Relaxed structures: RhPt5

In RhPt5, a fraction x of the Rh atoms was replaced by Ir. Every composition used one cell of 12 atoms with 2 of these sites, and the atoms and the lattice relaxed.

RhPt5 (P4/mmm), relaxed in optB88-vdW (VASP):
{"group": "P4/mmm", "cell": {"a": 2.794, "c": 11.893}, "sites": [["Pt", "1d", 0.5, 0.5, 0.5], ["Pt", "2g", 0, 0, 0.33], ["Pt", "2h", 0.5, 0.5, 0.16], ["Rh", "1a", 0, 0, 0]]}

RhPt5 (P4/mmm), relaxed in vdW-DF3-opt2 (Quantum ESPRESSO):
{"group": "P4/mmm", "cell": {"a": 2.769, "c": 11.791}, "sites": [["Pt", "1d", 0.5, 0.5, 0.5], ["Pt", "2g", 0, 0, 0.3302], ["Pt", "2h", 0.5, 0.5, 0.1605], ["Rh", "1a", 0, 0, 0]]}

RhPt5 (P4/mmm), relaxed in r2SCAN+D3(BJ)-ATM+SOC (our DFT code):
{"group": "P4/mmm", "cell": {"a": 2.761, "c": 11.767}, "sites": [["Pt", "1d", 0.5, 0.5, 0.5], ["Pt", "2g", 0, 0, 0.3302], ["Pt", "2h", 0.5, 0.5, 0.1605], ["Rh", "1a", 0, 0, 0]]}

RhPt5 (P4/mmm), relaxed in HSE06 (our DFT code):
{"group": "P4/mmm", "cell": {"a": 2.753, "c": 11.766}, "sites": [["Pt", "1d", 0.5, 0.5, 0.5], ["Pt", "2g", 0, 0, 0.3294], ["Pt", "2h", 0.5, 0.5, 0.1591], ["Rh", "1a", 0, 0, 0]]}

IrRhPt10 (I4/mmm), relaxed in PBEsol (our DFT code):
{"group": "I4/mmm", "cell": {"a": 3.896, "c": 23.431}, "sites": [["Ir", "2a", 0, 0, 0], ["Pt", "4d", 0, 0.5, 0.25], ["Pt", "4e", 0, 0, 0.1651], ["Pt", "4e", 0, 0, 0.3347], ["Pt", "8g", 0, 0.5, 0.0803], ["Rh", "2b", 0, 0, 0.5]]}

IrRhPt10 (I4/mmm), relaxed in optB88-vdW (VASP):
{"group": "I4/mmm", "cell": {"a": 3.957, "c": 23.793}, "sites": [["Ir", "2a", 0, 0, 0], ["Pt", "4d", 0, 0.5, 0.25], ["Pt", "4e", 0, 0, 0.1649], ["Pt", "4e", 0, 0, 0.3348], ["Pt", "8g", 0, 0.5, 0.0802], ["Rh", "2b", 0, 0, 0.5]]}

IrRhPt10 (I4/mmm), relaxed in vdW-DF3-opt2 (Quantum ESPRESSO):
{"group": "I4/mmm", "cell": {"a": 3.921, "c": 23.588}, "sites": [["Ir", "2a", 0, 0, 0], ["Pt", "4d", 0, 0.5, 0.25], ["Pt", "4e", 0, 0, 0.165], ["Pt", "4e", 0, 0, 0.3348], ["Pt", "8g", 0, 0.5, 0.0802], ["Rh", "2b", 0, 0, 0.5]]}

IrRhPt10 (I4/mmm), relaxed in r2SCAN+D3(BJ)-ATM+SOC (our DFT code):
{"group": "I4/mmm", "cell": {"a": 3.91, "c": 23.542}, "sites": [["Ir", "2a", 0, 0, 0], ["Pt", "4d", 0, 0.5, 0.25], ["Pt", "4e", 0, 0, 0.1651], ["Pt", "4e", 0, 0, 0.3348], ["Pt", "8g", 0, 0.5, 0.0803], ["Rh", "2b", 0, 0, 0.5]]}

IrRhPt10 (I4/mmm), relaxed in HSE06 (our DFT code):
{"group": "I4/mmm", "cell": {"a": 3.898, "c": 23.534}, "sites": [["Ir", "2a", 0, 0, 0], ["Pt", "4d", 0, 0.5, 0.25], ["Pt", "4e", 0, 0, 0.1644], ["Pt", "4e", 0, 0, 0.3353], ["Pt", "8g", 0, 0.5, 0.0796], ["Rh", "2b", 0, 0, 0.5]]}

IrPt5 (P4/mmm), relaxed in r2SCAN (our DFT code):
{"group": "P4/mmm", "cell": {"a": 2.775, "c": 11.77}, "sites": [["Ir", "1a", 0, 0, 0], ["Pt", "1d", 0.5, 0.5, 0.5], ["Pt", "2g", 0, 0, 0.33], ["Pt", "2h", 0.5, 0.5, 0.1603]]}

IrPt5 (P4/mmm), relaxed in PBEsol (our DFT code):
{"group": "P4/mmm", "cell": {"a": 2.761, "c": 11.707}, "sites": [["Ir", "1a", 0, 0, 0], ["Pt", "1d", 0.5, 0.5, 0.5], ["Pt", "2g", 0, 0, 0.3304], ["Pt", "2h", 0.5, 0.5, 0.1609]]}

IrPt5 (P4/mmm), relaxed in vdW-DF3-opt2 (Quantum ESPRESSO):
{"group": "P4/mmm", "cell": {"a": 2.778, "c": 11.782}, "sites": [["Ir", "1a", 0, 0, 0], ["Pt", "1d", 0.5, 0.5, 0.5], ["Pt", "2g", 0, 0, 0.3302], ["Pt", "2h", 0.5, 0.5, 0.1607]]}

IrPt5 (P4/mmm), relaxed in HSE06 (our DFT code):
{"group": "P4/mmm", "cell": {"a": 2.77, "c": 11.69}, "sites": [["Ir", "1a", 0, 0, 0], ["Pt", "1d", 0.5, 0.5, 0.5], ["Pt", "2g", 0, 0, 0.3285], ["Pt", "2h", 0.5, 0.5, 0.1591]]}
